Computed properties of BeNiO2 (P3m1)

BeNiO2 was built from BeZnO2 (P3m1; itself made from BeO by substitution) by replacing Zn by Ni.

Method
Structure relaxed by PBE in the program Quantum ESPRESSO. Also run on that structure: r2SCAN (VASP). Relaxed separately: the machine-learned potential SevenNet-0.

Computing times, on virtual CPUs of a shared server
Method | k-points | One run
PBE (Quantum ESPRESSO) | 16×16×8 | 3.1 min on 2 CPUs
r2SCAN (VASP) | 16×16×8 | not given
SevenNet-0 | n/a | under 1 s on 1 CPU
One run is the wall time to compute the 4-atom cell from scratch, at fixed geometry with those k-points, plus any analysis of its bands, orbitals and charges, which differs between methods.

A machine-learned potential finds that this structure, once disturbed, distorts and gains at least 12 meV per atom. The density of states is a broadened average over interpolated bands, and can be 20% or more from the value at the Fermi level itself. The Fermi velocity is from interpolated bands, which at times puts it 10 to 20% too low. Bulk BeNiO2 was computed with parallel spins. At its relaxed geometry under PBE, the lower of two antiparallel starts ends within 15 meV per magnetic atom, so the true order is left open.

Structure
{"space_group": "P3m1 (No. 156)", "abc_angstrom": [2.792, 2.792, 5.179], "angles": [90, 90, 120], "sites": [["Be", "1b", 0.3333, 0.6667, 0.4968], ["O", "1c", 0.6667, 0.3333, 0.5939], ["O", "1b", 0.3333, 0.6667, 0.1803], ["Ni", "1c", 0.6667, 0.3333, 0.974]]}

Properties
Property | Method and value
Band gap (eV) | PBE gives 0.00, r2SCAN gives 0.67
Formation energy (eV/atom) | PBE gives −1.569
Spin moment per atom (μB) | PBE gives 0.50, r2SCAN gives 0.50
Volume per atom (Å³) | PBE gives 8.74, SevenNet-0 gives 9.24
Density of states at E_F (states/eV per atom) | PBE gives 0.21
Mean Fermi velocity (10⁵ m/s) | PBE gives 1.2

It has no band gap in PBE, and the states at the Fermi level are mainly Ni d.

Stability
At 0 K, SevenNet-0 finds it unstable against strain.